Crystal record: KLaRu2Se6 (P4/mmm)

KLaRu2Se6 was built from KLaRu2O6 (P4/mmm; itself made from SrRuO3 by substitution) by replacing O by Se.

How was it computed?
VASP relaxed the cell in PBE, with PBE PAW potentials (K_sv, Se, Ru_pv, La), a 520 eV cutoff, Gaussian smearing of 0.1 eV. That geometry also served for PBEsol (Quantum ESPRESSO). A copy was also relaxed with the machine-learned potential MACE-MPA-0.

Computing times, on virtual CPUs of a shared server
Method | k-points | One run
PBE (VASP) | 7×7×4 | not given
PBEsol (Quantum ESPRESSO) | 7×7×4 | 4.3 min on 8 CPUs
MACE-MPA-0 | n/a | under 1 s on 1 CPU
One run is the wall time to compute the 10-atom cell from scratch, at fixed geometry with those k-points, plus any analysis of its bands, orbitals and charges, which differs between methods.

A machine-learned potential finds that this structure, once disturbed, distorts and gains at least 82 meV per atom. The density of states is a broadened average over interpolated bands, and can be 20% or more from the value at the Fermi level itself. The spins were started parallel, and another order may lie lower.

Where are the atoms?
The crystal is tetragonal, P4/mmm (No. 123), with a = 4.876 Å, c = 10.197 Å. Its sites are Se 1a (0, 0, 0), 4i (0, 1/2, 0.2952), 1b (0, 0, 1/2); K 1c (1/2, 1/2, 0); Ru 2g (0, 0, 0.2272); La 1d (1/2, 1/2, 1/2).

What does the calculation predict?
Property | PBE | MACE-MPA-0 | PBEsol
Formation energy (eV/atom) | −0.588 | −0.695 | n/a
Spin moment per atom (μB) | 0.24 | n/a | 0.19
Volume per atom (Å³) | 24.25 | 23.73 | n/a
Bulk modulus (GPa) | n/a | 66 | n/a
Density of states at E_F (states/eV per atom) | 1.00 | n/a | 1.10

It has no band gap in PBE, and the states at the Fermi level are mainly Ru d and Se p.

What is known of its stability?
At 0 K, MACE-MPA-0 finds a vibration that is very soft or unstable.